Computed properties of CuIn2AlO5 (P3m1)

This crystal was derived from CuGa2AlO5 (P3m1; itself made from Ge2Sb2Te5 by substitution) by replacing Ga by In.

We optimised the atoms and lattice with plane-wave r2SCAN+rVV10 in VASP, keeping the symmetry. We then ran RPA@r2SCAN (VASP) on the result. For comparison we relaxed it with rev-vdW-DF2 (VASP).

Computing times, on virtual CPUs of a shared Intel Xeon server
Method | k-points | One run
r2SCAN+rVV10 (VASP) | 13×13×3 | 4.6 min on 6 CPUs
rev-vdW-DF2 (VASP) | 13×13×3 | 2.9 min on 1 CPU
HSE06 (VASP) | 7×7×2 | 15 min on 16 CPUs
RPA@r2SCAN (VASP) | n/a | 89 min on 16 CPUs
One run is the wall time to compute the 9-atom cell from scratch, at fixed geometry with those k-points, plus any analysis of its bands, orbitals and charges, which differs between methods. The RPA's time for a cell covers about twenty starts of its program, on the primitive cell and several k-meshes, which count as one run.

A machine-learned potential finds that this structure, once disturbed, distorts and gains at least 251 meV per atom. The RPA's numerical error is about 5 meV per atom in a crystal with a clear gap and 15 in one without, or at times three times that, so it doesn't resolve smaller differences. The density of states is a broadened average over interpolated bands, and can be 20% or more from the value at the Fermi level itself.

Formation energy (eV/atom): r2SCAN+rVV10 gives −1.661, rev-vdW-DF2 gives −1.552, RPA@r2SCAN gives −1.639
Volume per atom (Å³): r2SCAN+rVV10 gives 11.81, rev-vdW-DF2 gives 12.18
Density of states at E_F (states/eV per atom): r2SCAN+rVV10 gives 0.27, rev-vdW-DF2 gives 0.25

It has no band gap in r2SCAN+rVV10, and the states at the Fermi level are mainly Cu d. BEEF-vdW in the program VASP disagrees on the volume per atom, giving 13.04 Å³.

{"space_group": "P3m1 (No. 156)", "abc_angstrom": [3.186, 3.186, 12.097], "angles": [90, 90, 120], "sites": [["O", "1a", 0, 0, 0.044], ["O", "1c", 0.6667, 0.3333, 0.7945], ["O", "1b", 0.3333, 0.6667, 0.1963], ["O", "1b", 0.3333, 0.6667, 0.5957], ["O", "1c", 0.6667, 0.3333, 0.3976], ["Al", "1c", 0.6667, 0.3333, 0.0964], ["Cu", "1b", 0.3333, 0.6667, 0.874], ["In", "1a", 0, 0, 0.672], ["In", "1a", 0, 0, 0.3295]]}